Crystal record: ZrTa2Ge3 (P-3m1)

This crystal was modelled from ZrTa2C3 (P-3m1; itself made from TaC by substitution) by replacing C by Ge.

PBEsol: plane-wave DFT (GPAW), gave the structure
MACE-MPA-0: machine-learned potential, relaxed for itself
r2SCAN: meta-GGA DFT (VASP), at the PBEsol geometry

Computing times, on virtual CPUs of a shared server
Method | k-points | One run
PBEsol (GPAW) | 12×12×4 | 2.4 min on 2 CPUs
r2SCAN (VASP) | 12×12×4 | not given
MACE-MPA-0 | n/a | under 1 s on 1 CPU
One run is the wall time to compute the 6-atom cell from scratch, at fixed geometry with those k-points, plus any analysis of its bands, orbitals and charges, which differs between methods.

A machine-learned potential finds that this structure, once disturbed, distorts and gains at least 85 meV per atom. The density of states is a broadened average over interpolated bands, and can be 20% or more from the value at the Fermi level itself.

Formation energy (eV/atom): PBEsol gives −0.245, MACE-MPA-0 gives −0.227
Volume per atom (Å³): PBEsol gives 18.30, MACE-MPA-0 gives 18.62
Bulk modulus (GPa): MACE-MPA-0 gives 137
Density of states at E_F (states/eV per atom): PBEsol gives 0.54, r2SCAN gives 0.47

It has no band gap in PBEsol, and the states at the Fermi level are mainly Ta d and Zr d.

At 0 K, MACE-MPA-0 finds it unstable, with imaginary vibration in a supercell of 24 atoms (down to 55i cm⁻¹).

The crystal is trigonal (P-3m1). Its primitive cell in JSON:
{"lattice_angstrom": [[1.8712, -3.2411, 0.0], [1.8712, 3.2411, 0.0], [0.0, 0.0, 9.054]], "species": ["Ge", "Ge", "Ge", "Zr", "Ta", "Ta"], "fractional": [[0.3333, 0.6667, 0.6772], [0.6667, 0.3333, 0.3228], [0.0, 0.0, 0.0], [0.0, 0.0, 0.5], [0.6667, 0.3333, 0.8427], [0.3333, 0.6667, 0.1573]]}